Relaxed structures: InSb

In InSb, one In atom in 12 (site 1 of 2) was replaced by Na, Nb or Ru. All runs used one cell of 24 atoms, in which the atoms and the lattice relaxed.

Na substituting for In (site 1 of 2) in InSb (Cmcm), 1 in 12, relaxed in PBEsol:
24
Lattice="6.0008 0 0 0 -6.1093 0 -3.0004 3.0546 -18.1512" pbc="T T T"
Sb 3 -2.817 -16.7
Sb 0 0.371 -16.708
In 0 -2.689 -16.512
In 3 0.232 -16.505
Sb 0 -3.589 -13.629
In 3 -3.622 -13.601
In 0 -0.568 -13.626
Sb 3 -0.534 -13.598
In 0 -2.822 -10.722
In 3 0.365 -10.715
Sb 3 -2.683 -10.519
Sb 0 0.237 -10.527
Sb 3 -3.008 -7.677
Sb 0 -0.04 -7.709
In 0 -3.116 -7.469
In 3 0.066 -7.488
Sb 0 -3.846 -4.538
In 3 -2.396 -4.538
Na 0 -0.791 -4.538
Sb 3 0.692 -4.538
In 0 -3.116 -1.607
In 3 0.066 -1.587
Sb 3 -3.008 -1.398
Sb 0 -0.04 -1.366

Nb substituting for In (site 1 of 2) in InSb (Cmcm), 1 in 12, relaxed in PBEsol:
24
Lattice="5.9736 0 0 0 -6.1391 0 -2.9868 3.0696 -17.3352" pbc="T T T"
Sb 2.987 -2.449 -16.237
Sb 0 0.587 -16.041
In 0 -2.441 -15.827
In 2.987 0.62 -15.84
In 2.987 -3.31 -13.071
Sb 0 -3.326 -13.024
Sb 2.987 -0.256 -12.979
In 0 -0.24 -12.931
In 0 -2.45 -10.163
In 2.987 0.629 -10.176
Sb 2.987 -2.483 -9.961
Sb 0 0.621 -9.766
Sb 2.987 -3.61 -7.243
In 2.987 -0.518 -7.213
In 0 -4.038 -7.006
Sb 0 -0.915 -6.991
Sb 0 -2.673 -4.334
In 2.987 -2.364 -4.334
Nb 0 0.251 -4.334
Sb 2.987 0.612 -4.334
In 0 -4.038 -1.661
Sb 0 -0.915 -1.677
In 2.987 -0.518 -1.454
Sb 2.987 -3.61 -1.425

Nb substituting for In (site 1 of 2) in InSb (Cmcm), 1 in 12, relaxed in r2SCAN:
24
Lattice="6.0421 0 0 0 -6.1352 0 -3.021 3.0676 -17.989" pbc="T T T"
Sb 3.021 -2.675 -16.86
Sb 0 0.334 -16.633
In 0 -2.716 -16.516
In 3.021 0.394 -16.398
In 3.021 -2.819 -13.729
Sb 0 -2.829 -13.558
Sb 3.021 0.239 -13.426
In 0 0.249 -13.254
In 0 -2.673 -10.585
In 3.021 0.352 -10.468
Sb 3.021 -2.734 -10.35
Sb 0 0.393 -10.123
Sb 3.021 -3.55 -7.583
In 3.021 -0.482 -7.367
In 0 -3.958 -7.299
Sb 0 -0.858 -7.149
Sb 0 -2.719 -4.497
In 3.021 -2.593 -4.497
Nb 0 0.242 -4.497
Sb 3.021 0.441 -4.497
Sb 0 -0.858 -1.845
In 0 -3.958 -1.696
In 3.021 -0.482 -1.627
Sb 3.021 -3.55 -1.411

Ru substituting for In (site 1 of 2) in InSb (Cmcm), 1 in 12, relaxed in PBEsol:
24
Lattice="5.9732 -0.0449 0.0601 0.0472 -5.9693 -0.0244 -3.1899 2.9379 -17.9596" pbc="T T T"
Sb 2.947 -2.906 -16.944
In -0.049 -2.956 -16.637
Sb -0.256 0.024 -16.398
In 2.715 0.091 -16.433
In 3.034 -3.147 -13.882
Sb 0.033 -3.159 -13.624
Sb 2.924 -0.162 -13.457
In -0.076 -0.163 -12.914
Sb 2.904 -3.028 -10.691
In -0.084 -3.085 -10.611
In 2.821 -0.042 -10.449
Sb -0.18 -0.062 -9.927
Sb 2.827 -2.95 -7.81
In -0.153 -2.569 -7.516
In 2.579 0.034 -7.381
Sb -0.411 0.361 -6.446
In 2.709 -2.773 -4.661
Sb -0.328 -2.366 -4.512
Sb 2.269 0.26 -4.425
Ru -0.345 0.237 -3.806
In 0.216 -3.867 -1.839
In 3.699 -0.383 -1.806
Sb 0.733 -0.933 -1.713
Sb 3.227 -3.373 -1.26
